Crystal record: Mg3HgSeSTe2 (P3m1)

This crystal was built from Cd3HgSe2Te2 (P3m1; itself made from CdTe by substitution) by making a 1 + 1 superlattice of Se and S (0001) planes, then replacing Cd by Mg.

Method
VASP relaxed the cell in PBEsol, with PBE PAW potentials (Mg, S, Se, Te, Hg), a 500 eV cutoff, Gaussian smearing of 0.1 eV. A copy was also relaxed with the machine-learned potential MACE-MPA-0.

Computing times, on virtual CPUs of a shared server
Method | k-points | One run
PBEsol (VASP) | 10×10×3 | 3.1 min on 1 CPU
MACE-MPA-0 | n/a | under 1 s on 1 CPU
One run is the wall time to compute the 8-atom cell from scratch, at fixed geometry with those k-points, plus any analysis of its bands, orbitals and charges, which differs between methods.

Spin-orbit coupling is left out of the properties listed below, though the crystal holds Hg and Te. The formation energy's elemental references include the S8 molecule.

Structure
The crystal is trigonal (P3m1). Its primitive cell in extended XYZ format, in Å:
8
Lattice="4.3646 0 0 -2.1823 3.7798 0 0 0 14.0613" pbc="T T T"
S 0 0 7.86
Se 0 0 0.756
Mg 2.182 1.26 0.104
Mg 0 0 10.295
Mg 2.182 1.26 7.367
Te 2.182 1.26 11.352
Te 2.182 1.26 4.549
Hg 0 0 3.418

Hg has 1 Se at 2.66 and 3 Te at 2.76 Å.

Properties
Property | PBEsol | MACE-MPA-0
Band gap (eV) | 0.51 | n/a
Formation energy (eV/atom) | −0.828 | −0.868
Volume per atom (Å³) | 29.00 | 30.49
Bulk modulus (GPa) | n/a | 39
Harmonic-mean electron mass (m_e) | 0.107 | n/a
Harmonic-mean hole mass (m_e) | 0.21 | n/a

In PBEsol the gap is direct; the valence edge is mainly Te p.

Stability
At 0 K, MACE-MPA-0 finds no imaginary vibration in a supercell of 32 atoms.